Computed properties of Ru2PtNiSi4 (Amm2)

This crystal was modelled from Co2PtNiSi4 (Amm2; itself made from NiSi by substitution) by replacing Co by Ru.

Structure relaxed by r2SCAN in the program VASP. Relaxed separately: PBEsol (VASP) and the machine-learned potential PET-OMat-S.

Computing times, on virtual CPUs of a shared Intel Xeon server
Method | k-points | One run
r2SCAN (VASP) | 10×7×7 | 3.1 min on 4 CPUs
PBEsol (VASP) | 10×7×7 | 2.4 min on 1 CPU
OFR2 (VASP) | 10×7×7 | 2.6 min on 2 CPUs
PET-OMat-S | n/a | under 1 s on 1 CPU
One run is the wall time to compute the 8-atom cell from scratch, at fixed geometry with those k-points, plus any analysis of its bands, orbitals and charges, which differs between methods.

The properties listed below are for a state with no moment on Ni. The density of states is a broadened average over interpolated bands, and can be 20% or more from the value at the Fermi level itself.

Property | Method and value
Formation energy (eV/atom) | r2SCAN gives −0.488, PBEsol gives −0.572, PET-OMat-S gives −0.496
Volume per atom (Å³) | r2SCAN gives 13.05, PBEsol gives 12.92, PET-OMat-S gives 13.29
Bulk modulus (GPa) | PET-OMat-S gives 194
Density of states at E_F (states/eV per atom) | r2SCAN gives 0.46, PBEsol gives 0.47

It has no band gap in r2SCAN.

At 0 K, PET-OMat-S finds no imaginary vibration in a supercell of 16 atoms.

The crystal is orthorhombic (Amm2). Its primitive cell in JSON:
{"lattice_angstrom": [[3.408, 0.0, 0.0], [0.0, 3.0181, 5.0731], [0.0, -3.0181, 5.0731]], "species": ["Si", "Si", "Si", "Si", "Ru", "Ru", "Ni", "Pt"], "fractional": [[0.0, 0.0794, 0.0794], [0.5, 0.1862, 0.6576], [0.0, 0.5713, 0.5713], [0.5, 0.6576, 0.1862], [0.5, 0.914, 0.4102], [0.5, 0.4102, 0.914], [0.0, 0.3396, 0.3396], [0.0, 0.8417, 0.8417]]}